Computed properties of Ag2InCl5 (Cmcm)

Ag2InCl5 was derived from Ag2InF5 (Cmcm) by replacing F by Cl.

How was it computed?
The geometry is from PBEsol (GPAW, 600 eV cutoff) under symmetry constraints. Single-point runs followed with the hybrid HSE06 (VASP). Values from the machine-learned potential SevenNet-0 follow a separate relaxation.

Computing times, on virtual CPUs of a shared Intel Xeon server
Method | k-points | One run
PBEsol (GPAW) | 5×5×2 | 4.2 min on 8 CPUs
r2SCAN (VASP) | 5×5×2 | not given
HSE06 (VASP) | 3×3×1 | not given
SevenNet-0 | n/a | under 1 s on 1 CPU
One run is the wall time to compute the 16-atom cell from scratch, at fixed geometry with those k-points, plus any analysis of its bands, orbitals and charges, which differs between methods.

A machine-learned potential finds that this structure, once disturbed, distorts and gains at least 9 meV per atom.

What does the calculation predict?
Property | Method and value
Band gap (eV) | PBEsol gives 1.07, HSE06 gives 2.55
Formation energy (eV/atom) | PBEsol gives −0.766, SevenNet-0 gives −0.832
Volume per atom (Å³) | PBEsol gives 26.34, SevenNet-0 gives 28.89
Bulk modulus (GPa) | SevenNet-0 gives 18
Harmonic-mean electron mass (m_e) | PBEsol gives 0.395
Harmonic-mean hole mass (m_e) | PBEsol gives 1.27

In PBEsol the gap is indirect; the valence edge is mainly Ag d and Cl p.

What is known of its stability?
At 0 K, SevenNet-0 finds it unstable, with imaginary vibration in a supercell of 64 atoms (down to 60i cm⁻¹).

Where are the atoms?
{"space_group": "Cmcm (No. 63)", "abc_angstrom": [5.231, 12.894, 12.493], "angles": [90, 90, 90], "sites": [["Cl", "4c", 0, 0.7318, 0.25], ["Cl", "8f", 0, 0.0591, 0.1155], ["Cl", "8f", 0, 0.3267, 0.0993], ["Ag", "8f", 0, 0.1491, 0.5677], ["In", "4c", 0, 0.1981, 0.25]]}

In has 6 Cl at 2.46 to 2.65 Å; Ag has 6 Cl at 2.57 to 3.10 Å.